Relaxed structures: PbBiO2Cl

In PbBiO2Cl, every Pb atom was replaced by Ca or Ba. Each began in the structure of PbBiO2Cl, and the atoms and the lattice relaxed within its symmetry.

PbBiO2Cl (Cmcm), relaxed in r2SCAN (our DFT code):
{"group": "Cmcm", "cell": {"a": 5.649, "b": 12.498, "c": 5.592}, "sites": [["Bi", "4c", 0, 0.4118, 0.75], ["Cl", "4c", 0, 0.2451, 0.25], ["O", "8e", 0.2366, 0.5, 0], ["Pb", "4c", 0, 0.1064, 0.75]]}

PbBiO2Cl (Cmcm), relaxed in LDA (VASP):
{"group": "Cmcm", "cell": {"a": 5.549, "b": 12.013, "c": 5.518}, "sites": [["Bi", "4c", 0, 0.406, 0.75], ["Cl", "4c", 0, 0.2457, 0.25], ["O", "8e", 0.2401, 0.5, 0], ["Pb", "4c", 0, 0.1089, 0.75]]}

CaBiO2Cl (Cmcm), unstable to distortion according to a learned potential, relaxed in PBEsol (our DFT code):
{"group": "Cmcm", "cell": {"a": 5.557, "b": 11.921, "c": 5.504}, "sites": [["Bi", "4c", 0, 0.4104, 0.75], ["Ca", "4c", 0, 0.0956, 0.75], ["Cl", "4c", 0, 0.2443, 0.25], ["O", "8e", 0.2417, 0.5, 0]]}

CaBiO2Cl (Cmcm), unstable to distortion according to a learned potential, relaxed in LDA (VASP):
{"group": "Cmcm", "cell": {"a": 5.499, "b": 11.618, "c": 5.457}, "sites": [["Bi", "4c", 0, 0.4072, 0.75], ["Ca", "4c", 0, 0.0966, 0.75], ["Cl", "4c", 0, 0.245, 0.25], ["O", "8e", 0.2434, 0.5, 0]]}

BaBiO2Cl (Cmcm), relaxed in r2SCAN (our DFT code):
{"group": "Cmcm", "cell": {"a": 5.919, "b": 13.069, "c": 5.712}, "sites": [["Ba", "4c", 0, 0.1186, 0.75], ["Bi", "4c", 0, 0.4244, 0.75], ["Cl", "4c", 0, 0.2463, 0.25], ["O", "8e", 0.2257, 0.5, 0]]}

BaBiO2Cl (Cmcm), relaxed in LDA (VASP):
{"group": "Cmcm", "cell": {"a": 5.791, "b": 12.542, "c": 5.646}, "sites": [["Ba", "4c", 0, 0.12, 0.75], ["Bi", "4c", 0, 0.4196, 0.75], ["Cl", "4c", 0, 0.2465, 0.25], ["O", "8e", 0.2305, 0.5, 0]]}

CaBiO2Cl (Cmcm), held on the lattice of PbBiO2Cl, relaxed in r2SCAN (our DFT code):
{"group": "Cmcm", "cell": {"a": 5.649, "b": 12.499, "c": 5.592}, "sites": [["Bi", "4c", 0, 0.4154, 0.75], ["Ca", "4c", 0, 0.0911, 0.75], ["Cl", "4c", 0, 0.242, 0.25], ["O", "8e", 0.2387, 0.5, 0]]}

CaBiO2Cl (Cmcm), held on the lattice of PbBiO2Cl, relaxed in PBEsol (our DFT code):
{"group": "Cmcm", "cell": {"a": 5.613, "b": 12.262, "c": 5.568}, "sites": [["Bi", "4c", 0, 0.4132, 0.75], ["Ca", "4c", 0, 0.0916, 0.75], ["Cl", "4c", 0, 0.2426, 0.25], ["O", "8e", 0.2407, 0.5, 0]]}

CaBiO2Cl (Cmcm), held on the lattice of PbBiO2Cl, relaxed in LDA (VASP):
{"group": "Cmcm", "cell": {"a": 5.549, "b": 12.014, "c": 5.518}, "sites": [["Bi", "4c", 0, 0.4104, 0.75], ["Ca", "4c", 0, 0.0924, 0.75], ["Cl", "4c", 0, 0.2437, 0.25], ["O", "8e", 0.2425, 0.5, 0]]}
